Relaxed structures: Mo3ReS4Se4

In Mo3ReS4Se4 at 4 GPa, every Mo atom was replaced by V or W. Each began in the structure of Mo3ReS4Se4, and the atoms and the lattice relaxed at 4 GPa within its symmetry.

V3ReS4Se4 (P3m1), at 4 GPa, spin-polarized, relaxed in PBE+D3(BJ) (GPAW):
{"group": "P3m1", "cell": {"a": 3.158, "c": 23.045}, "sites": [["Re", "1a", 0, 0, 0.6338], ["S", "1a", 0, 0, 0.8102], ["S", "1a", 0, 0, 0.937], ["S", "1c", "2/3", "1/3", 0.1876], ["S", "1c", "2/3", "1/3", 0.6995], ["Se", "1a", 0, 0, 0.3038], ["Se", "1a", 0, 0, 0.4439], ["Se", "1c", "2/3", "1/3", 0.0537], ["Se", "1c", "2/3", "1/3", 0.5572], ["V", "1a", 0, 0, 0.1256], ["V", "1c", "2/3", "1/3", 0.3738], ["V", "1c", "2/3", "1/3", 0.874]]}

W3ReS4Se4 (P3m1), at 4 GPa, relaxed in PBE+D3(BJ) (GPAW):
{"group": "P3m1", "cell": {"a": 3.162, "c": 24.048}, "sites": [["Re", "1a", 0, 0, 0.635], ["S", "1a", 0, 0, 0.8084], ["S", "1a", 0, 0, 0.9386], ["S", "1c", "2/3", "1/3", 0.1888], ["S", "1c", "2/3", "1/3", 0.6971], ["Se", "1a", 0, 0, 0.3023], ["Se", "1a", 0, 0, 0.4456], ["Se", "1c", "2/3", "1/3", 0.0523], ["Se", "1c", "2/3", "1/3", 0.5602], ["W", "1a", 0, 0, 0.1242], ["W", "1c", "2/3", "1/3", 0.374], ["W", "1c", "2/3", "1/3", 0.8735]]}
